Relaxed structures: Y2PtZn5

One point defect at a time was put into Y2PtZn5: Zn vacancy (7-fold site); Pt-on-Zn antisite (9-fold site); Zn-on-Pt antisite. The perfect cell has 32 atoms. Its lattice was held, and the atoms relaxed.

Y2PtZn5 (P21/m), relaxed in r2SCAN:
{"group": "P2_1/m", "cell": {"a": 4.14, "b": 8.881, "c": 8.267, "beta": 104.5}, "sites": [["Pt", "2e", 0.4486, 0.75, 0.897], ["Y", "2a", 0, 0, 0], ["Y", "2e", 0.1879, 0.25, 0.376], ["Zn", "2e", 0.3945, 0.25, 0.7879], ["Zn", "4f", 0.1913, 0.609, 0.3832], ["Zn", "4f", 0.3506, 0.5199, 0.7009]]}

Y2PtZn5 (P21/m), relaxed in PBEsol:
{"group": "P2_1/m", "cell": {"a": 4.095, "b": 8.832, "c": 8.208, "beta": 104.45}, "sites": [["Pt", "2e", 0.4492, 0.25, 0.8987], ["Y", "2a", 0, 0, 0], ["Y", "2e", 0.1873, 0.75, 0.3744], ["Zn", "2e", 0.3923, 0.75, 0.7855], ["Zn", "4f", 0.1931, 0.1086, 0.3857], ["Zn", "4f", 0.351, 0.0208, 0.7023]]}

A neutral Zn vacancy (7-fold site) in Y2PtZn5 (P21/m), 32-atom cell, relaxed in r2SCAN:
31
Lattice="-8.2791 0 0 2.0698 -8.0033 0 4.1396 0 8.8814" pbc="T T T"
Zn -4.136 -5.706 0.155
Zn -0.004 -5.599 0.191
Zn -4.12 -3.137 0.951
Zn -0.02 -3.097 0.964
Pt -4.124 -7.263 2.22
Pt -0.016 -7.2 2.22
Y -2.099 -5.052 2.22
Y 2.094 -5.047 2.22
Zn -2.072 -1.716 2.22
Zn -4.12 -3.137 3.49
Zn -0.02 -3.097 3.476
Zn -0.004 -5.599 4.25
Zn -4.136 -5.706 4.286
Y -2.015 -7.994 4.461
Y 2.018 -7.994 4.451
Zn 2.072 -2.271 4.461
Zn -2.073 -2.368 4.635
Zn -2.078 -4.904 5.412
Zn 2.078 -4.907 5.382
Zn 0.004 -6.276 6.634
Pt 2.067 -0.809 6.621
Zn 4.144 -6.276 6.688
Y -4.139 -2.971 6.67
Y 0.001 -2.971 6.652
Pt -2.073 -0.809 6.701
Zn -2.062 -4.907 7.94
Zn 2.062 -4.904 7.91
Zn 2.067 -2.368 8.687
Y 2.125 -7.994 8.861
Y 6.157 -7.994 8.871
Zn -2.067 -2.271 8.861

A neutral Zn vacancy (7-fold site) in Y2PtZn5 (P21/m), 32-atom cell, relaxed in PBEsol:
31
Lattice="-8.1904 0 0 2.0476 -7.9485 0 4.0952 0 8.8317" pbc="T T T"
Zn -6.138 -2.202 0.009
Zn -4.089 -5.706 0.181
Zn -0.005 -5.563 0.194
Zn -4.082 -3.152 0.937
Zn -0.017 -3.09 0.957
Pt -4.077 -7.299 2.208
Pt -0.018 -7.161 2.208
Y -2.072 -5.033 2.208
Y 2.069 -5.042 2.208
Zn -2.057 -1.725 2.208
Zn -4.082 -3.152 3.478
Zn -0.017 -3.09 3.459
Zn -4.089 -5.706 4.235
Zn -0.005 -5.563 4.222
Y -1.98 -7.938 4.437
Y 1.982 -7.936 4.43
Zn 2.052 -2.202 4.407
Zn -2.055 -2.348 4.616
Zn 2.069 -4.83 5.326
Zn -2.065 -4.86 5.388
Zn 0.004 -6.209 6.602
Zn 4.1 -6.209 6.645
Y -4.093 -2.931 6.64
Y 0.002 -2.931 6.607
Pt 2.045 -0.789 6.585
Pt -2.05 -0.789 6.662
Zn 2.03 -4.86 7.86
Zn -2.026 -4.83 7.922
Zn 2.041 -2.348 8.632
Y 2.115 -7.938 8.81
Y 6.078 -7.936 8.818

A neutral Pt-on-Zn antisite (9-fold site) in Y2PtZn5 (P21/m), 32-atom cell, relaxed in r2SCAN:
32
Lattice="-8.2791 0 0 2.0698 -8.0033 0 4.1396 0 8.8814" pbc="T T T"
Y -4.108 -0.001 0.004
Zn -4.143 -5.648 0.194
Zn 0.003 -5.607 0.187
Zn -4.157 -3.114 0.909
Zn 0.014 -3.09 0.929
Pt 0.003 -7.188 2.217
Y -2.066 -5.012 2.222
Y 2.068 -5.015 2.229
Zn -6.204 -1.703 2.165
Zn -2.075 -1.702 2.219
Pt -4.139 -7.185 2.256
Zn -4.121 -3.1 3.42
Zn -0.021 -3.117 3.44
Zn -0.007 -5.68 4.28
Zn -4.129 -5.608 4.28
Y -4.184 -0.038 4.461
Y 0.054 -0.029 4.46
Zn -2.072 -2.397 4.609
Pt 2.069 -2.336 4.609
Zn -2.055 -4.933 5.437
Zn 2.059 -4.907 5.407
Y -4.179 -2.994 6.629
Y 0.037 -2.984 6.627
Pt -2.069 -0.813 6.62
Zn 0.003 -6.299 6.684
Zn 4.138 -6.226 6.676
Pt 2.065 -0.722 6.797
Zn -2.06 -4.895 7.939
Zn 2.059 -4.926 7.94
Zn -2.073 -2.362 8.657
Zn 2.069 -2.41 8.719
Y 4.105 -0.003 8.879

A neutral Pt-on-Zn antisite (9-fold site) in Y2PtZn5 (P21/m), 32-atom cell, relaxed in PBEsol:
32
Lattice="-8.1904 0 0 2.0476 -7.9485 0 4.0952 0 8.8317" pbc="T T T"
Y -4.07 -0.006 0.011
Y -0.028 -0.008 0.005
Zn -4.098 -5.626 0.203
Zn 0.003 -5.594 0.192
Zn -4.113 -3.116 0.899
Zn 0.014 -3.094 0.917
Zn -6.139 -1.716 2.15
Pt -4.095 -7.155 2.246
Pt 0.003 -7.153 2.212
Y -2.043 -4.986 2.21
Y 2.045 -4.994 2.215
Zn -2.052 -1.711 2.204
Zn -4.081 -3.094 3.401
Zn -0.016 -3.113 3.42
Zn -4.085 -5.576 4.244
Zn -0.008 -5.643 4.249
Y -4.134 -0.032 4.438
Y 0.047 -0.025 4.436
Zn -2.05 -2.372 4.589
Pt 2.047 -2.293 4.596
Zn -2.034 -4.878 5.405
Zn 2.037 -4.848 5.37
Zn 0.006 -6.235 6.647
Zn 4.091 -6.164 6.635
Y -4.133 -2.96 6.591
Y 0.036 -2.948 6.589
Pt -2.047 -0.793 6.583
Pt 2.043 -0.702 6.762
Zn 2.037 -4.878 7.898
Zn -2.037 -4.846 7.899
Zn -2.051 -2.337 8.601
Zn 2.047 -2.383 8.661

A neutral Zn-on-Pt antisite in Y2PtZn5 (P21/m), 32-atom cell, relaxed in r2SCAN:
32
Lattice="-8.2791 0 0 2.0698 -8.0033 0 4.1396 0 8.8814" pbc="T T T"
Zn -4.133 -5.689 0.231
Zn -0.008 -5.543 0.151
Zn -4.162 -3.099 0.967
Zn 0.025 -2.999 0.977
Zn -4.112 -7.221 2.22
Pt -0.016 -7.136 2.22
Y 2.009 -4.962 2.22
Y -2.011 -4.916 2.22
Zn -6.178 -1.68 2.22
Zn -2.081 -1.664 2.22
Zn -4.162 -3.099 3.474
Zn 0.025 -2.999 3.464
Zn -4.133 -5.689 4.209
Zn -0.008 -5.543 4.29
Y 1.95 -8.002 4.513
Y -4.024 -0.009 4.499
Zn -2.078 -2.463 4.611
Zn 2.081 -2.337 4.619
Zn -2.111 -4.983 5.434
Zn 2.111 -4.925 5.373
Zn 4.128 -6.308 6.645
Y 0.001 -3.048 6.641
Pt -2.074 -0.831 6.635
Zn -0.011 -6.308 6.677
Y -4.138 -3.048 6.681
Pt 2.066 -0.831 6.687
Zn 2.028 -4.983 7.888
Zn -2.029 -4.925 7.95
Zn 2.062 -2.463 8.711
Zn -2.059 -2.337 8.703
Y 6.089 -8.002 8.809
Y 0.115 -0.009 8.823

A neutral Zn-on-Pt antisite in Y2PtZn5 (P21/m), 32-atom cell, relaxed in PBEsol:
32
Lattice="-8.1904 0 0 2.0476 -7.9485 0 4.0952 0 8.8317" pbc="T T T"
Zn -4.089 -5.664 0.241
Zn -0.008 -5.513 0.158
Zn -4.117 -3.102 0.957
Zn 0.025 -2.993 0.969
Zn -4.068 -7.195 2.208
Pt -0.018 -7.095 2.208
Y -1.988 -4.891 2.208
Y 1.986 -4.939 2.208
Zn -6.103 -1.691 2.208
Zn -2.067 -1.666 2.208
Zn 0.025 -2.993 3.446
Zn -4.117 -3.102 3.459
Zn -4.089 -5.664 4.174
Zn -0.008 -5.513 4.258
Y 1.931 -7.946 4.491
Y -3.984 -0.008 4.479
Zn -2.057 -2.437 4.593
Zn 2.061 -2.311 4.6
Zn 2.09 -4.872 5.338
Zn -2.091 -4.932 5.402
Zn -0.012 -6.245 6.639
Zn 4.084 -6.245 6.608
Y -4.094 -3.015 6.647
Y 0.002 -3.015 6.601
Pt -2.051 -0.813 6.597
Pt 2.044 -0.813 6.65
Zn 2.004 -4.932 7.845
Zn -2.005 -4.872 7.909
Zn -2.034 -2.311 8.647
Zn 2.038 -2.437 8.654
Y 6.026 -7.946 8.756
Y 0.111 -0.008 8.769
